Crystal record: BaHfV2O8 (P-3m1)

The starting structure is a calculated one, made by putting other elements into a structure from the Materials Project or the Crystallography Open Database and relaxing it with the learned potential PET-OMat.

We optimised the atoms and lattice with plane-wave PBEsol in our DFT code, keeping the symmetry. For comparison we relaxed it with the machine-learned potential MACE-MPA-0.

Computing times, on virtual CPUs of a shared AMD EPYC server
Method | k-points | One run
PBEsol (our DFT code) | 5×5×4 | 28 s on 1 CPU
r2SCAN (our DFT code) | 5×5×4 | 18 s on 1 CPU
MS-PBEl (VASP) | 5×5×4 | not given
HSE06 (our DFT code) | 2×2×2 | 25 s on 1 CPU
PBE0 (VASP) | 2×2×2 | not given
PBE0 (our DFT code) | 2×2×2 | 26 s on 1 CPU
HSE06 (VASP) | 3×3×2 | not given
MACE-MPA-0 | n/a | under 1 s on 1 CPU
One run is the wall time to compute the 12-atom cell from scratch, at fixed geometry with those k-points, plus any analysis of its bands, orbitals and charges, which differs between methods. Semilocal runs correct the energies, forces and stresses of HSE06 (our DFT code), PBE0 (VASP) and PBE0 (our DFT code) for a coarse k-mesh, and a single run's time leaves them out.

The crystal is trigonal (P-3m1). Its primitive cell in POSCAR format:
BaHfV2O8
1.0
5.604 0 0
-2.802 4.8532 0
0 0 7.2169
O V Ba Hf
8 2 1 1
Direct
0.3333 0.6667 0.0179
0.6667 0.3333 0.9821
0.164 0.836 0.3195
0.836 0.164 0.6805
0.164 0.3279 0.3195
0.836 0.6721 0.6805
0.6721 0.836 0.3195
0.3279 0.164 0.6805
0.3333 0.6667 0.2455
0.6667 0.3333 0.7545
0 0 0
0 0 0.5

Method | Formation energy (eV/atom) | Bulk modulus (GPa) | Shear modulus (GPa)
PBEsol | −2.908 | 71 | 28
MACE-MPA-0 | n/a | 68 | 30

At 0 K, PBEsol finds a vibration that is very soft or unstable, though r2SCAN in our DFT code finds no imaginary vibration at the zone centre.